Trigonal Al6Co2Ni from first principles

Al6Co2Ni was derived from Al2Cu (P-3m1; itself made from Al by substitution) by replacing Cu by Ni, then replacing 66.7% of the Ni by Co in an ordered pattern.

How was it computed?
VASP relaxed the cell in PBEsol, with PBE PAW potentials (Al, Co, Ni), a 450 eV cutoff, Gaussian smearing of 0.1 eV. A copy was also relaxed with the machine-learned potential PET-OMat-S.

Computing times, on virtual CPUs of a shared server
Method | k-points | One run
PBEsol (VASP) | 8×8×5 | 3.5 min on 1 CPU
PET-OMat-S | n/a | under 1 s on 1 CPU
One run is the wall time to compute the 9-atom cell from scratch, at fixed geometry with those k-points, plus any analysis of its bands, orbitals and charges, which differs between methods.

The density of states is a broadened average over interpolated bands, and can be 20% or more from the value at the Fermi level itself. Bulk Al6Co2Ni was computed with parallel spins. At its relaxed geometry under PBEsol, the lower of two antiparallel starts ends within 15 meV per magnetic atom, so the true order is left open.

Where are the atoms?
The crystal is trigonal (P-31m). Its primitive cell in extended XYZ format, in Å:
9
Lattice="-4.1473 2.3944 0 -4.1473 -2.3944 0 0 0 6.0663" pbc="T T T"
Al -2.774 -1.591 4.878
Al -1.382 0.788 4.878
Al -4.138 0.803 4.878
Al -4.138 -0.803 1.188
Al -2.774 1.591 1.188
Al -1.382 -0.788 1.188
Co 0 0 3.033
Co -2.765 0 3.033
Ni -5.53 0 3.033

What does the calculation predict?
Property | PBEsol | PET-OMat-S
Formation energy (eV/atom) | −0.243 | −0.243
Spin moment per atom (μB) | 0.13 | n/a
Volume per atom (Å³) | 13.39 | 13.69
Bulk modulus (GPa) | n/a | 115
Density of states within 0.4 eV of E_F (states/eV per atom) | 0.59 | n/a

It has no band gap in PBEsol.

What is known of its stability?
At 0 K, PET-OMat-S finds no imaginary vibration in a supercell of 72 atoms. Its PBEsol energy of mixing from Al2Ni and Al2Co in the P-3m1 structure is +7 meV/atom.